Relaxed structures: MnAs

Films of MnAs with (001) faces were cut to different thicknesses. Each has the bulk's composition, and bare surfaces. The in-plane lattice was held at the bulk's, and all atoms relaxed.

MnAs (Pnma), spin-polarized, relaxed in PBEsol (GPAW):
{"group": "Pnma", "cell": {"a": 5.409, "b": 3.374, "c": 5.97}, "sites": [["As", "4c", 0.1944, 0.25, 0.5799], ["Mn", "4c", 0.0044, 0.25, 0.1922]]}

The (001) surface of MnAs (Pnma), 6.0 Å film, spin-polarized, relaxed in PBEsol (GPAW):
8
Lattice="5.4091 0 0 0 3.374 0 0 0 18.0106" pbc="T T F"
As 1.697 2.53 6.353
Mn 0.184 0.843 7.329
Mn 2.641 0.843 7.831
As 4.243 2.53 8.373
As 1.166 0.843 9.637
Mn 2.768 2.53 10.18
Mn 5.225 2.53 10.682
As 3.712 0.843 11.658

The (001) surface of MnAs (Pnma), 8.9 Å film, spin-polarized, relaxed in PBEsol (GPAW):
12
Lattice="5.4091 0 0 0 3.374 0 0 0 20.9916" pbc="T T F"
As 1.709 2.53 6.394
Mn 0.124 0.843 7.239
Mn 2.652 0.843 7.865
As 4.279 2.53 8.462
As 1.064 0.843 9.533
Mn 2.665 2.53 10.184
Mn 5.369 2.53 10.808
As 3.769 0.843 11.459
As 1.575 2.53 12.529
Mn 5.357 0.843 13.127
Mn 2.829 0.843 13.753
As 4.414 2.53 14.598

The (001) surface of MnAs (Pnma), 11.9 Å film, spin-polarized, relaxed in PBEsol (GPAW):
16
Lattice="5.4091 0 0 0 3.374 0 0 0 23.9727" pbc="T T F"
As 1.727 2.53 6.383
Mn 0.156 0.843 7.244
Mn 2.679 0.843 7.847
As 4.31 2.53 8.454
As 1.095 0.843 9.536
Mn 2.706 2.53 10.156
Mn 5.379 2.53 10.833
As 3.753 0.843 11.516
As 1.656 2.53 12.456
Mn 0.03 0.843 13.14
Mn 2.703 0.843 13.817
As 4.314 2.53 14.437
As 1.099 0.843 15.519
Mn 2.73 2.53 16.125
Mn 5.253 2.53 16.729
As 3.682 0.843 17.59
